Relaxed structures: Ag2AuSb4

Biaxial strain was applied to Ag2AuSb4 in the (001) plane. Positive strain is tensile. Indices refer to the conventional cell of the ordered crystal (C2/m). On the hexagonal axes of the simpler crystal in which Ag and Au aren't told apart, (001) is of the type {0001}. The atoms and the rest of the lattice relaxed, so that the only stress is the imposed one.

Ag2AuSb4 (C2/m), relaxed in r2SCAN:
{"group": "C2/m", "cell": {"a": 7.803, "b": 4.552, "c": 10.143, "beta": 103.49}, "sites": [["Ag", "4i", 0.0897, 0, 0.285], ["Au", "2a", 0, 0, 0], ["Sb", "4i", 0.1235, 0.5, 0.8715], ["Sb", "4i", 0.2044, 0, 0.5928]]}

Ag2AuSb4 (C2/m), -1% biaxial strain in the (001) plane, relaxed in r2SCAN:
{"group": "C2/m", "cell": {"a": 7.734, "b": 4.511, "c": 10.298, "beta": 103.14}, "sites": [["Ag", "4i", 0.0887, 0, 0.2817], ["Au", "2a", 0, 0, 0], ["Sb", "4i", 0.1237, 0.5, 0.8713], ["Sb", "4i", 0.2037, 0, 0.5917]]}

Ag2AuSb4 (C2/m), -1% biaxial strain in the (001) plane, relaxed in PBEsol:
{"group": "C2/m", "cell": {"a": 7.742, "b": 4.528, "c": 9.917, "beta": 104.21}, "sites": [["Ag", "4i", 0.094, 0, 0.2892], ["Au", "2a", 0, 0, 0], ["Sb", "4i", 0.1221, 0.5, 0.8676], ["Sb", "4i", 0.2042, 0, 0.5987]]}

Ag2AuSb4 (C2/m), -0.5% biaxial strain in the (001) plane, relaxed in r2SCAN:
{"group": "C2/m", "cell": {"a": 7.773, "b": 4.534, "c": 10.201, "beta": 103.25}, "sites": [["Ag", "4i", 0.0888, 0, 0.2838], ["Au", "2a", 0, 0, 0], ["Sb", "4i", 0.1237, 0.5, 0.8713], ["Sb", "4i", 0.2046, 0, 0.5924]]}

Ag2AuSb4 (C2/m), -0.5% biaxial strain in the (001) plane, relaxed in PBEsol:
{"group": "C2/m", "cell": {"a": 7.781, "b": 4.551, "c": 9.848, "beta": 104.56}, "sites": [["Ag", "4i", 0.0949, 0, 0.2907], ["Au", "2a", 0, 0, 0], ["Sb", "4i", 0.1223, 0.5, 0.8681], ["Sb", "4i", 0.2039, 0, 0.5993]]}

Ag2AuSb4 (C2/m), +0.5% biaxial strain in the (001) plane, relaxed in r2SCAN:
{"group": "C2/m", "cell": {"a": 7.851, "b": 4.58, "c": 10.048, "beta": 103.97}, "sites": [["Ag", "4i", 0.0908, 0, 0.2872], ["Au", "2a", 0, 0, 0], ["Sb", "4i", 0.1236, 0.5, 0.8717], ["Sb", "4i", 0.2043, 0, 0.5936]]}

Ag2AuSb4 (C2/m), +0.5% biaxial strain in the (001) plane, relaxed in PBEsol:
{"group": "C2/m", "cell": {"a": 7.859, "b": 4.597, "c": 9.733, "beta": 105.02}, "sites": [["Ag", "4i", 0.0963, 0, 0.2932], ["Au", "2a", 0, 0, 0], ["Sb", "4i", 0.1228, 0.5, 0.8688], ["Sb", "4i", 0.2039, 0, 0.601]]}

Ag2AuSb4 (C2/m), +1% biaxial strain in the (001) plane, relaxed in r2SCAN:
{"group": "C2/m", "cell": {"a": 7.89, "b": 4.603, "c": 9.981, "beta": 104.26}, "sites": [["Ag", "4i", 0.0913, 0, 0.2887], ["Au", "2a", 0, 0, 0], ["Sb", "4i", 0.1238, 0.5, 0.8718], ["Sb", "4i", 0.2045, 0, 0.5944]]}

Ag2AuSb4 (C2/m), +1% biaxial strain in the (001) plane, relaxed in PBEsol:
{"group": "C2/m", "cell": {"a": 7.898, "b": 4.62, "c": 9.685, "beta": 105.21}, "sites": [["Ag", "4i", 0.0969, 0, 0.2943], ["Au", "2a", 0, 0, 0], ["Sb", "4i", 0.1231, 0.5, 0.8691], ["Sb", "4i", 0.2039, 0, 0.6019]]}

Ag2AuSb4 (C2/m), +1% biaxial strain in the (001) plane, other dimensions held, relaxed in r2SCAN (doubtful: a control may not isolate what it is meant to, or may not be quite as described):
{"group": "C2/m", "cell": {"a": 7.89, "b": 4.603, "c": 10.128, "beta": 103.7}, "sites": [["Ag", "4i", 0.0886, 0, 0.2862], ["Au", "2a", 0, 0, 0], ["Sb", "4i", 0.1241, 0.5, 0.873], ["Sb", "4i", 0.2052, 0, 0.5921]]}

Ag2AuSb4 (C2/m), +1% biaxial strain in the (001) plane, other dimensions held, relaxed in PBEsol:
{"group": "C2/m", "cell": {"a": 7.898, "b": 4.62, "c": 9.792, "beta": 104.94}, "sites": [["Ag", "4i", 0.0961, 0, 0.2928], ["Au", "2a", 0, 0, 0], ["Sb", "4i", 0.1231, 0.5, 0.8694], ["Sb", "4i", 0.2036, 0, 0.6002]]}
